Relaxed structures: HfZn2

In HfZn2, every Hf atom was replaced by Mg, Zr or Ta. Each began in the structure of HfZn2, and the atoms and the lattice relaxed within its symmetry.

HfZn2 (Fd-3m), relaxed in WC (Quantum ESPRESSO):
{"group": "Fd-3m", "origin": 2, "cell": {"a": 7.23}, "sites": [["Hf", "8b", 0.125, 0.125, 0.625], ["Zn", "16c", 0, 0, 0]]}

HfZn2 (Fd-3m), relaxed in PBE (SIESTA):
{"group": "Fd-3m", "origin": 2, "cell": {"a": 7.308}, "sites": [["Hf", "8b", 0.125, 0.125, 0.625], ["Zn", "16c", 0, 0, 0]]}

MgZn2 (Fd-3m), relaxed in PBEsol (VASP):
{"group": "Fd-3m", "origin": 2, "cell": {"a": 7.256}, "sites": [["Mg", "8b", 0.125, 0.125, 0.625], ["Zn", "16c", 0, 0, 0]]}

MgZn2 (Fd-3m), relaxed in PBE (SIESTA):
{"group": "Fd-3m", "origin": 2, "cell": {"a": 7.3}, "sites": [["Mg", "8b", 0.125, 0.125, 0.625], ["Zn", "16c", 0, 0, 0]]}

ZrZn2 (Fd-3m), relaxed in PBEsol (VASP):
{"group": "Fd-3m", "origin": 2, "cell": {"a": 7.287}, "sites": [["Zn", "16c", 0, 0, 0], ["Zr", "8b", 0.125, 0.125, 0.625]]}

ZrZn2 (Fd-3m), relaxed in PBE (SIESTA):
{"group": "Fd-3m", "origin": 2, "cell": {"a": 7.351}, "sites": [["Zn", "16c", 0, 0, 0], ["Zr", "8b", 0.125, 0.125, 0.625]]}

TaZn2 (Fd-3m), relaxed in PBEsol (VASP):
{"group": "Fd-3m", "origin": 2, "cell": {"a": 7.01}, "sites": [["Ta", "8b", 0.125, 0.125, 0.625], ["Zn", "16c", 0, 0, 0]]}

TaZn2 (Fd-3m), relaxed in WC (Quantum ESPRESSO):
{"group": "Fd-3m", "origin": 2, "cell": {"a": 7.006}, "sites": [["Ta", "8b", 0.125, 0.125, 0.625], ["Zn", "16c", 0, 0, 0]]}

TaZn2 (Fd-3m), held on the lattice of HfZn2, relaxed in PBEsol (VASP):
{"group": "Fd-3m", "origin": 2, "cell": {"a": 7.232}, "sites": [["Ta", "8b", 0.125, 0.125, 0.625], ["Zn", "16c", 0, 0, 0]]}

TaZn2 (Fd-3m), held on the lattice of HfZn2, relaxed in PBE (SIESTA):
{"group": "Fd-3m", "origin": 2, "cell": {"a": 7.308}, "sites": [["Ta", "8b", 0.125, 0.125, 0.625], ["Zn", "16c", 0, 0, 0]]}
